Relaxed structures: CaZnAs

In CaZnAs, a fraction x of the Zn atoms was replaced by Hg. Every composition used one cell of 12 atoms with 4 of these sites, and the atoms and the lattice relaxed.

CaZnAs (started in C2/m), relaxed in N12 (VASP):
{"group": "P-1", "cell": {"a": 4.183, "b": 5.39, "c": 6.404, "alpha": 80.2, "beta": 89.92, "gamma": 67.18}, "sites": [["As", "2i", 0.175, 0.6518, 0.743], ["Ca", "2i", 0.1179, 0.763, 0.2708], ["Zn", "2i", 0.3841, 0.2308, 0.0684]]}

CaZnAs (C2/m), relaxed in r2SCAN+rVV10+SOC (our DFT code):
{"group": "C2/m", "cell": {"a": 10.005, "b": 4.197, "c": 6.494, "beta": 100.36}, "sites": [["As", "4i", 0.1743, 0, 0.7482], ["Ca", "4i", 0.1209, 0, 0.284], ["Zn", "4i", 0.1111, 0.5, 0.9333]]}

Ca4Zn3HgAs4 (P1), relaxed in PBEsol (our DFT code):
12
Lattice="-5.0252 2.1071 0.012 1.194 4.2206 -6.446 1.1875 -4.2232 -6.4489" pbc="T T T"
As 0.289 -0.103 -11.255
Ca -1.748 2.077 -11.097
Ca 0.333 -0.017 -8.323
As -1.773 2.107 -8.124
Zn -2.442 0.025 -6.883
Zn -2.654 4.183 -6.866
Hg 0.145 -2.083 -5.982
Zn -0.038 2.078 -6.034
As -0.951 0.1 -4.733
Ca -3.032 2.147 -4.568
Ca -0.931 0.01 -1.796
As -3.059 2.102 -1.636

Ca4Zn3HgAs4 (P1), relaxed in HISS (our DFT code):
12
Lattice="-5.0625 2.1146 0.0236 1.2164 4.2332 -6.6199 1.212 -4.2357 -6.6225" pbc="T T T"
As 0.313 -0.084 -11.538
Ca -1.746 2.088 -11.316
Ca 0.355 -0.015 -8.574
As -1.768 2.117 -8.306
Zn -2.443 0.011 -7.06
Zn -2.639 4.214 -7.031
Hg 0.149 -2.107 -6.169
Zn -0.043 2.102 -6.178
As -0.943 0.08 -4.888
Ca -3.042 2.147 -4.654
Ca -0.927 0.011 -1.912
As -3.071 2.109 -1.687

Ca4Zn3HgAs4 (P1), relaxed in HSE06 (VASP):
12
Lattice="-5.0743 2.1227 0.0249 1.2204 4.2484 -6.6187 1.2163 -4.2523 -6.6221" pbc="T T T"
As 0.314 -0.09 -11.533
Ca -1.746 2.093 -11.325
Ca 0.359 -0.018 -8.572
As -1.769 2.123 -8.32
Zn -2.44 0.013 -7.058
Zn -2.646 4.226 -7.031
Hg 0.157 -2.111 -6.162
Zn -0.042 2.105 -6.179
As -0.95 0.084 -4.871
Ca -3.051 2.157 -4.654
Ca -0.931 0.013 -1.9
As -3.08 2.118 -1.691

Ca2ZnHgAs2 (Cm), relaxed in r2SCAN (our DFT code):
{"group": "Cm", "cell": {"a": 10.243, "b": 4.27, "c": 6.769, "beta": 100.92}, "sites": [["As", "2a", 0.188, 0, 0.7356], ["As", "2a", 0.3363, 0.5, 0.2623], ["Ca", "2a", 0.1266, 0, 0.2926], ["Ca", "2a", 0.3844, 0.5, 0.7089], ["Hg", "2a", 0.0949, 0.5, 0.9328], ["Zn", "2a", 0.37, 0, 0.0678]]}

Ca2ZnHgAs2 (started in Cm), relaxed in PBEsol (our DFT code):
12
Lattice="-5.0762 2.1206 0.0287 1.2246 4.2413 -6.5613 1.2249 -4.2404 -6.5607" pbc="T T T"
As 0.229 0.001 -11.366
Ca -1.806 2.121 -11.217
Ca 0.311 0 -8.448
As -1.853 2.121 -8.269
Zn -2.462 0 -6.989
Zn -2.462 4.241 -6.989
Hg 0.15 -2.12 -6.112
Hg 0.149 2.121 -6.112
As -0.995 0.001 -4.805
Ca -3.03 2.121 -4.656
Ca -0.914 0 -1.887
As -3.078 2.12 -1.708

Ca2ZnHgAs2 (started in Cm), relaxed in N12 (VASP):
12
Lattice="-5.0635 2.1188 0.0354 1.229 4.235 -6.5615 1.2295 -4.2391 -6.5641" pbc="T T T"
As 0.233 -0.005 -11.323
Ca -1.788 2.113 -11.273
Ca 0.32 -0.001 -8.418
As -1.848 2.118 -8.29
Zn -2.4 -0.001 -6.976
Zn -2.4 4.236 -6.974
Hg 0.127 -2.122 -6.117
Hg 0.126 2.115 -6.116
As -0.996 -0.003 -4.76
Ca -3.017 2.115 -4.711
Ca -0.909 0.002 -1.855
As -3.077 2.12 -1.728

Ca2ZnHgAs2 (Cm), relaxed in r2SCAN+rVV10+SOC (our DFT code):
{"group": "Cm", "cell": {"a": 10.205, "b": 4.246, "c": 6.698, "beta": 100.92}, "sites": [["As", "2a", 0.1868, 0, 0.7356], ["As", "2a", 0.3353, 0.5, 0.2627], ["Ca", "2a", 0.1253, 0, 0.2893], ["Ca", "2a", 0.3846, 0.5, 0.7116], ["Hg", "2a", 0.0958, 0.5, 0.9314], ["Zn", "2a", 0.3724, 0, 0.0693]]}

Ca2ZnHgAs2 (Cm), relaxed in HISS (our DFT code):
{"group": "Cm", "cell": {"a": 10.215, "b": 4.259, "c": 6.835, "beta": 100.87}, "sites": [["As", "2a", 0.1863, 0, 0.7366], ["As", "2a", 0.3345, 0.5, 0.2612], ["Ca", "2a", 0.1259, 0, 0.296], ["Ca", "2a", 0.3839, 0.5, 0.7053], ["Hg", "2a", 0.0985, 0.5, 0.9336], ["Zn", "2a", 0.3709, 0, 0.0673]]}

Ca2ZnHgAs2 (started in Cm), relaxed in HSE06 (VASP):
12
Lattice="-5.1219 2.1383 0.0378 1.2456 4.2748 -6.729 1.2469 -4.2753 -6.7291" pbc="T T T"
As 0.249 0 -11.66
Ca -1.808 2.138 -11.452
Ca 0.324 0 -8.707
As -1.857 2.138 -8.473
Zn -2.462 0 -7.154
Zn -2.463 4.275 -7.154
Hg 0.159 -2.137 -6.273
Hg 0.158 2.138 -6.273
As -0.997 0 -4.931
Ca -3.054 2.138 -4.723
Ca -0.922 0 -1.978
As -3.104 2.138 -1.744

Ca4ZnHg3As4 (P1), relaxed in PBEsol (our DFT code):
12
Lattice="-5.0965 2.141 0.0307 1.2339 4.2846 -6.6657 1.2342 -4.2788 -6.6621" pbc="T T T"
As 0.311 0.044 -11.443
Ca -1.792 2.112 -11.388
Ca 0.397 -0.012 -8.536
As -1.772 2.03 -8.451
Hg -2.599 4.303 -7.182
Zn -2.449 -0.011 -7.097
Hg 0.172 -2.155 -6.205
Hg -0.031 2.161 -6.121
As -1.01 -0.033 -4.873
Ca -3.043 2.179 -4.738
Ca -0.916 0.008 -1.931
As -3.04 2.256 -1.817

Ca4ZnHg3As4 (P1), relaxed in HISS (our DFT code):
12
Lattice="-5.1282 2.1501 0.0343 1.2441 4.2999 -6.8245 1.2453 -4.2976 -6.8229" pbc="T T T"
As 0.334 0.034 -11.736
Ca -1.789 2.113 -11.595
Ca 0.396 -0.017 -8.789
As -1.78 2.056 -8.62
Zn -2.459 -0.019 -7.274
Hg -2.621 4.326 -7.327
Hg 0.177 -2.171 -6.358
Hg -0.027 2.172 -6.275
As -1.008 -0.029 -5.021
Ca -3.06 2.189 -4.803
Ca -0.929 0.013 -2.037
As -3.068 2.247 -1.844

Ca4ZnHg3As4 (P1), relaxed in HSE06 (VASP):
12
Lattice="-5.1412 2.159 0.0365 1.2492 4.3158 -6.8329 1.2519 -4.314 -6.8314" pbc="T T T"
As 0.333 0.036 -11.735
Ca -1.791 2.119 -11.615
Ca 0.403 -0.018 -8.791
As -1.779 2.059 -8.642
Zn -2.453 -0.019 -7.278
Hg -2.622 4.343 -7.343
Hg 0.184 -2.181 -6.364
Hg -0.026 2.182 -6.277
As -1.016 -0.031 -5.013
Ca -3.067 2.199 -4.815
Ca -0.932 0.014 -2.033
As -3.075 2.261 -1.86

CaHgAs (P-1), relaxed in r2SCAN (our DFT code):
{"group": "P-1", "cell": {"a": 4.355, "b": 5.595, "c": 6.984, "alpha": 80.38, "beta": 89.99, "gamma": 67.1}, "sites": [["As", "2i", 0.1783, 0.6435, 0.7183], ["Ca", "2i", 0.1177, 0.7646, 0.2885], ["Hg", "2i", 0.3884, 0.2231, 0.0836]]}

CaHgAs (P-1), relaxed in PBEsol (our DFT code):
{"group": "P-1", "cell": {"a": 4.321, "b": 5.551, "c": 6.874, "alpha": 80.25, "beta": 89.99, "gamma": 67.1}, "sites": [["As", "2i", 0.1784, 0.6433, 0.7174], ["Ca", "2i", 0.1162, 0.7675, 0.2847], ["Hg", "2i", 0.3859, 0.2281, 0.0805]]}

CaHgAs (P-1), relaxed in r2SCAN+rVV10+SOC (our DFT code):
{"group": "P-1", "cell": {"a": 4.325, "b": 5.577, "c": 6.876, "alpha": 80.33, "beta": 89.99, "gamma": 67.19}, "sites": [["As", "2i", 0.1781, 0.6439, 0.7186], ["Ca", "2i", 0.1168, 0.7663, 0.2841], ["Hg", "2i", 0.3888, 0.2223, 0.0843]]}

CaHgAs (P-1), relaxed in HISS (our DFT code):
{"group": "P-1", "cell": {"a": 4.34, "b": 5.584, "c": 7.027, "alpha": 99.61, "beta": 90.01, "gamma": 112.87}, "sites": [["As", "2i", 0.1772, 0.3546, 0.7224], ["Ca", "2i", 0.1186, 0.2371, 0.2932], ["Hg", "2i", 0.3871, 0.774, 0.0802]]}

CaHgAs (P-1), relaxed in HSE06 (VASP):
{"group": "P-1", "cell": {"a": 4.357, "b": 5.598, "c": 7.037, "alpha": 80.36, "beta": 90.0, "gamma": 67.11}, "sites": [["As", "2i", 0.1776, 0.6446, 0.7199], ["Ca", "2i", 0.1181, 0.7638, 0.2918], ["Hg", "2i", 0.3868, 0.2267, 0.0809]]}
